Computed properties of Sc6Bi2Se11S (Pm)

This crystal was derived from Sc3BiS6 (P21/m) by replacing 91.7% of the S by Se in an ordered pattern.

VASP relaxed the cell in r2SCAN, with PBE PAW potentials (S, Sc_sv, Se, Bi_d), a 450 eV cutoff, Gaussian smearing of 0.02 eV. That geometry also served for the hybrid HSE06 (VASP). A copy was also relaxed with PBEsol (VASP).

Computing times, on virtual CPUs of a shared Intel Xeon server
Method | k-points | One run
r2SCAN (VASP) | 2×5×2 | 5 min on 4 CPUs
PBEsol (VASP) | 2×5×2 | 4.8 min on 2 CPUs
v2-sregTM (VASP) | 2×5×2 | 4.5 min on 4 CPUs
r2SCANh (VASP) | 1×3×1 | 4.9 min on 4 CPUs
HSE06 (VASP) | 1×3×1 | 5.9 min on 4 CPUs
One run is the wall time to compute the 20-atom cell from scratch, at fixed geometry with those k-points, plus any analysis of its bands, orbitals and charges, which differs between methods.

Spin-orbit coupling is left out of the properties listed below, though the crystal holds Bi. The formation energy's elemental references include the S8 molecule.

The crystal is monoclinic (Pm). Its primitive cell in fractional coordinates:
a, b, c = 11.316, 3.979, 11.343 Å; α, β, γ = 90°, 109.58°, 90°
Se 0.1241 0.75 0.9755
Se 0.8736 0.25 0.0264
Se 0.3901 0.75 0.5544
Se 0.6114 0.25 0.4398
Se 0.5155 0.25 0.8836
Se 0.7206 0.75 0.7729
Se 0.28 0.25 0.2288
Se 0.7915 0.75 0.2474
Se 0.2065 0.25 0.7559
Se 0.9221 0.75 0.5876
Se 0.0805 0.25 0.4142
S 0.477 0.75 0.1124
Sc 0.1619 0.75 0.5843
Sc 0.8422 0.25 0.4186
Sc 0.4429 0.75 0.3304
Sc 0.5596 0.25 0.6597
Sc 0.6628 0.75 0.9948
Sc 0.3398 0.25 0.0123
Bi 0.0218 0.75 0.1893
Bi 0.9761 0.25 0.8117

Property | r2SCAN | HSE06 | PBEsol
Band gap (eV) | 1.53 | 2.04 | 1.11
Formation energy (eV/atom) | −1.543 | n/a | −1.355
Volume per atom (Å³) | 24.06 | n/a | 23.07
Harmonic-mean electron mass (m_e) | 1.225 | n/a | 1.062

In r2SCAN the valence edge is mainly Se p; the conduction edge is mainly Sc d.

At 0 K, the machine-learned potential PET-OMat-S finds no imaginary vibration in a supercell of 80 atoms.